SrCaNbTiO6 (Pmmm)

This crystal was modelled from Sr2NbSnO6 (P4/mmm; itself made from SrNbO3 by substitution) by replacing Sn by Ti, then replacing 50% of the Sr by Ca in an ordered pattern.

Method
PBEsol: plane-wave DFT (VASP), gave the structure
SevenNet-l3i5: machine-learned potential, relaxed for itself

Computing times, on virtual CPUs of a shared server
Method | k-points | Work | Runs | Total CPU time
PBEsol (VASP) | 6×6×8 | 3 cells of 10 atoms, relaxed | 17 | 38 min
r2SCAN+rVV10 (VASP) | 6×6×8 | 3 cells of 10 atoms, fixed geometry | 9 | 51 min
SevenNet-l3i5 | n/a | 3 cells of 10 atoms, relaxed, some with phonons and elastic constants | 52 | 1 min
This crystal was computed as one of a series. A total includes any relaxation, mostly from another method's geometry, and further runs for band edges, spin states, other properties or references, whose cells and meshes can differ.

A machine-learned potential finds that this structure, once disturbed, distorts and gains at least 31 meV per atom. The density of states is a broadened average over interpolated bands, and can be 20% or more from the value at the Fermi level itself.

Structure
The crystal is orthorhombic (Pmmm). Its primitive cell in extended XYZ format, in Å:
10
Lattice="5.5663 0 0 0 5.5575 0 0 0 3.9484" pbc="T T T"
O 4.172 4.187 0
O 4.172 1.371 0
O 0 0 1.974
O 1.395 1.371 0
O 1.395 4.187 0
O 2.783 2.779 1.974
Ca 2.783 0 1.974
Sr 0 2.779 1.974
Nb 2.783 2.779 0
Ti 0 0 0

Properties
Formation energy (eV/atom): PBEsol gives −3.097, SevenNet-l3i5 gives −2.909
Volume per atom (Å³): PBEsol gives 12.21, SevenNet-l3i5 gives 12.77
Density of states within 0.4 eV of E_F (states/eV per atom): PBEsol gives 0.20

It has no band gap in PBEsol, and the states at the Fermi level are mainly Nb d and Ti d.

Stability
At 0 K, SevenNet-l3i5 finds it unstable, with imaginary vibration at the zone centre (down to 144i cm⁻¹).